Tetragonal Ni4AgSn2Sb from first principles

Ni4AgSn2Sb was built from Au4InSn2Sb (I4/mmm) by replacing Au by Ag, then replacing Ag by Ni, then replacing In by Ag.

The geometry is from r2SCAN (our DFT code, 500 eV cutoff) under symmetry constraints. Values from the hybrid HSE06 (our DFT code), PBEsol (our DFT code) and the machine-learned potential PET-OMat-S follow a separate relaxation.

Computing times, on virtual CPUs of a shared AMD EPYC server
Method | k-points | One run
r2SCAN (our DFT code) | 10×10×10 | 2.1 min on 1 CPU
r2SCAN (VASP) | 10×10×10 | not given
PBEsol (our DFT code) | 10×10×10 | 83 s on 1 CPU
r2SCAN+rVV10 (our DFT code) | 10×10×10 | 84 s on 1 CPU
HSE06 (our DFT code) | 8×8×8 | 48 s on 12 CPUs
HISS (our DFT code) | 8×8×8 | 41 s on 12 CPUs
PET-OMat-S | n/a | 3.1 s on 1 CPU
PBEsol+DMFT (w2dynamics) | 8×8×8 | not given
One run is the wall time to compute the 8-atom cell from scratch, at fixed geometry with those k-points, plus any analysis of its bands, orbitals and charges, which differs between methods. DMFT's k-points and times are for primitive cells, which can have fewer atoms, and one run covers its bands and all the iterations of its loop.

A machine-learned potential finds that this structure, once disturbed, distorts and gains at least 252 meV per atom. The properties listed below are for a state with no moment on Ni. HSE06 tends to make a metal's bands too wide and its moments too large, so a GGA is often nearer to measurement. The density of states is a broadened average over interpolated bands, and can be 20% or more from the value at the Fermi level itself. A review of the runs doubts the density of states from HSE06 (our DFT code) and HISS (our DFT code), as the k-mesh, or the interpolation on it, may be too coarse.

Method | Formation energy (eV/atom) | Volume per atom (Å³) | Density of states at E_F (states/eV per atom) | Highest phonon at Γ (cm⁻¹)
r2SCAN | 0.253 | 17.15 | 0.64 | n/a
HSE06 | 0.150 | 17.02 | 0.42 | n/a
PBEsol | 0.181 | 16.75 | 0.67 | 219
PET-OMat-S | 0.170 | 17.57 | n/a | 209

It has no band gap in r2SCAN. It has none in HSE06 or HISS either. Dynamical mean-field theory (PBEsol+DMFT in w2dynamics; U = 8.5 eV and J = 0.93 eV on Ni d; a static U of 2 eV on Sb p) describes the paramagnet at 600 K. Such results depend on U and J, and some true Mott insulators stay metals. The paramagnet is a Fermi liquid. It has a mass enhancement of 1.2 and no large unscreened d moment.

At 0 K, PBEsol finds it unstable, with imaginary vibration at the zone centre (down to 102i cm⁻¹). In r2SCAN it is unstable against its elements.

The crystal is tetragonal (I4/mmm). Its primitive cell in fractional coordinates:
a, b, c = 6.346, 6.346, 6.346 Å; α, β, γ = 132.29°, 132.29°, 69.77°
Ag 0 0 0
Sn 0.75 0.25 0.5
Sn 0.25 0.75 0.5
Sb 0.5 0.5 0
Ni 0.5 0 0.5
Ni 0 0.5 0.5
Ni 0.2541 0.2541 0
Ni 0.7459 0.7459 0